Monoclinic ZnCd3Hg2O6 from first principles

ZnCd3Hg2O6 was built from Cd2HgO3 (R-3m) by replacing 25% of the Cd by Zn in an ordered pattern.

PBEsol: plane-wave DFT, gave the structure
HSE06: hybrid DFT, relaxed for itself
MACE-MPA-0: machine-learned potential, relaxed for itself
r2SCAN: meta-GGA DFT, relaxed for itself

Computing times, on virtual CPUs of a shared AMD EPYC server
Method | k-points | One run
PBEsol | 10×6×10 | 4.8 min on 1 CPU
r2SCAN | 10×6×10 | 2 min on 2 CPUs
HSE06 | 10×6×10 | 2.4 min on 16 CPUs
MACE-MPA-0 | n/a | under 1 s on 1 CPU
One run is the wall time to compute the 12-atom cell from scratch, at fixed geometry with those k-points, plus any analysis of its bands, orbitals and charges, which differs between methods.

Spin-orbit coupling is left out of the properties listed below, though the crystal holds Hg.

Monoclinic, Cm (No. 8), with a = 17.708 Å, b = 3.339 Å, c = 5.792 Å, β = 96.9°
O 2a (0.2550, 0, 0.774), 2a (0.7549, 0, 0.244), 2a (0.1071, 0, 0.032), 2a (0.6120, 0, 0.532), 2a (0.8827, 0, 0.985), 2a (0.3871, 0, 0.440)
Zn 2a (0.3247, 0, 0.107)
Cd 2a (0.8259, 0, 0.611), 2a (0.6765, 0, 0.894), 2a (0.1792, 0, 0.388)
Hg 2a (0.9952, 0, 0.006), 2a (0.4997, 0, 0.488)

Zn has 6 O at 2.10 to 2.28 Å; Cd has 6 O at 2.26 to 2.47 Å.

Property | PBEsol | HSE06 | MACE-MPA-0 | r2SCAN
Band gap (eV) | 0.00 | 1.47 | n/a | 0.49
Formation energy (eV/atom) | −0.870 | −0.831 | −0.954 | −0.999
Volume per atom (Å³) | 14.16 | 14.41 | 14.99 | 14.31
Harmonic-mean electron mass (m_e) | n/a | 0.225 | n/a | 0.200

It has no band gap in PBEsol.

At 0 K, PBEsol finds it unstable, with imaginary vibration at the zone centre (down to 32i cm⁻¹).